Relaxed structures: SiO2

A uniaxial stress strained SiO2 along [1-100]. Positive strain is tensile. The atoms and the rest of the lattice relaxed, so that the only stress is the imposed one.

SiO2 (P6222), -0.75% uniaxial strain along [1-100], relaxed in PBEsol (VASP):
{"group": "C222", "cell": {"a": 5.091, "b": 8.743, "c": 5.588}, "sites": [["O", "4g", 0, 0.2079, 0], ["O", "8l", 0.1884, 0.3964, 0.667], ["Si", "2c", 0, 0.5, 0.5], ["Si", "4k", 0.25, 0.25, 0.8341]]}

SiO2 (P6222), +0.75% uniaxial strain along [1-100], relaxed in PBEsol (VASP):
{"group": "C222", "cell": {"a": 5.081, "b": 8.876, "c": 5.545}, "sites": [["O", "4g", 0, 0.2081, 0], ["O", "8l", 0.1877, 0.3956, 0.6663], ["Si", "2c", 0, 0.5, 0.5], ["Si", "4k", 0.25, 0.25, 0.8325]]}

SiO2 (P6222), +1.5% uniaxial strain along [1-100], relaxed in PBEsol (VASP):
{"group": "C222", "cell": {"a": 5.076, "b": 8.942, "c": 5.522}, "sites": [["O", "4g", 0, 0.2083, 0], ["O", "8l", 0.1874, 0.3952, 0.666], ["Si", "2c", 0, 0.5, 0.5], ["Si", "4k", 0.25, 0.25, 0.8317]]}

SiO2 (P6222), +1.5% uniaxial strain along [1-100], other dimensions held, relaxed in PBEsol (VASP):
{"group": "C222", "cell": {"a": 5.086, "b": 8.942, "c": 5.566}, "sites": [["O", "4g", 0, 0.209, 0], ["O", "8l", 0.1862, 0.3949, 0.6661], ["Si", "2c", 0, 0.5, 0.5], ["Si", "4k", 0.25, 0.25, 0.8319]]}
